Orthorhombic Zr2AuGa from first principles

This crystal was modelled from Zr2AuZn (Pmmm) by replacing Zn by Ga.

How was it computed?
We optimised the atoms and lattice with plane-wave PBEsol in our DFT code, keeping the symmetry. For comparison we relaxed it with the hybrid HSE06 (our DFT code).

Computing times, on virtual CPUs of a shared Intel Xeon server
Method | k-points | One run
PBEsol (our DFT code) | 12×9×7 | 76 s on 1 CPU
r2SCAN (our DFT code) | 12×9×7 | 1.9 min on 1 CPU
OFR2 (VASP) | 12×9×7 | not given
HSE06 (our DFT code) | 10×7×6 | 1.9 min on 4 CPUs
HISS+SOC (our DFT code) | 10×7×6 | 3.3 min on 16 CPUs
One run is the wall time to compute the 4-atom cell from scratch, at fixed geometry with those k-points, plus any analysis of its bands, orbitals and charges, which differs between methods.

The plasma energy is the unscreened one, from the bands' slopes on the Fermi surface, which was sampled on a fine grid of its own, and not on the k-mesh. It is not the plasmon's energy, which is shifted by transitions between bands. Among metals that have been measured, Drude fits to optical data mostly come within 10% of such values for simple and noble metals. They are up to about 40% lower for transition metals and their compounds, and lower still for strongly correlated ones. The mean over directions is a root mean square. Spin-orbit coupling can matter with Au: in tests on metals with 5d elements, it lowered the plasma energy by 5% typically and 17% at most. The product ρλ of resistivity and mean free path follows from the Fermi surface alone, which was sampled on a fine grid of its own, and not on the k-mesh. It assumes one mean free path λ for all electrons, and gives neither ρ nor λ by itself. The smaller it is, the less resistivity a thin film's or wire's surfaces add. As a guide to real films it is rough: among metals that have been measured, fits to resistivity against thickness match it for some, and are larger for most, at times tenfold. The mean over directions is a harmonic one. Spin-orbit coupling can matter with Au: in tests on W and Pt, it raised ρλ by 10 to 25%. HSE06 tends to make a metal's bands too wide and its moments too large, so a GGA is often nearer to measurement.

Where are the atoms?
{"space_group": "Pmmm (No. 47)", "abc_angstrom": [3.114, 4.021, 5.93], "angles": [90, 90, 90], "sites": [["Ga", "1h", 0.5, 0.5, 0.5], ["Zr", "2q", 0, 0, 0.2534], ["Au", "1f", 0.5, 0.5, 0]]}

What is known of its stability?
At 0 K, PBEsol finds an imaginary vibration in a supercell of 480 atoms, which may only come from too few k-points, though PBEsol in the program VASP finds no imaginary vibration at the zone centre.

What does the calculation predict?
Property | Method and value
Formation energy (eV/atom) | PBEsol gives −0.566, HSE06 gives −0.540
Volume per atom (Å³) | PBEsol gives 18.56, HSE06 gives 19.09
Drude plasma energy (mean over directions), in eV | PBEsol gives 4.94
Resistivity times mean free path, ρλ (mean over directions), in 10⁻¹⁶ Ω m² | PBEsol gives 9.66

It has no band gap in PBEsol, and the states at the Fermi level are mainly Zr d. It has none in HSE06 or HISS+SOC either.